Relaxed structures: TaWN2

Biaxial strain was applied to TaWN2 in the (10-10) plane. Positive strain is tensile. The atoms and the rest of the lattice relaxed, so that the only stress is the imposed one.

TaWN2 (P-6m2), -0.75% biaxial strain in the (10-10) plane, relaxed in PBEsol (VASP):
{"group": "Amm2", "cell": {"a": 5.7, "b": 2.865, "c": 5.026}, "sites": [["N", "4c", 0.2531, 0, 0.667], ["Ta", "2a", 0, 0, 0.9991], ["W", "2b", 0.5, 0, 0.0001]]}

TaWN2 (P-6m2), -1.5% biaxial strain in the (10-10) plane, relaxed in PBEsol (VASP):
{"group": "Amm2", "cell": {"a": 5.657, "b": 2.844, "c": 5.054}, "sites": [["N", "4c", 0.2531, 0, 0.6675], ["Ta", "2a", 0, 0, 0.9983], ["W", "2b", 0.5, 0, 0.0001]]}

TaWN2 (P-6m2), -2.25% biaxial strain in the (10-10) plane, relaxed in PBEsol (VASP):
{"group": "Amm2", "cell": {"a": 5.614, "b": 2.822, "c": 5.082}, "sites": [["N", "4c", 0.2531, 0, 0.6679], ["Ta", "2a", 0, 0, 0.9977], ["W", "2b", 0.5, 0, 0]]}

TaWN2 (P-6m2), -2.25% biaxial strain in the (10-10) plane, other dimensions held, relaxed in PBEsol (VASP):
{"group": "Amm2", "cell": {"a": 5.614, "b": 2.822, "c": 5.001}, "sites": [["N", "4c", 0.2531, 0, 0.6675], ["Ta", "2a", 0, 0, 0.9984], ["W", "2b", 0.5, 0, 0.9999]]}
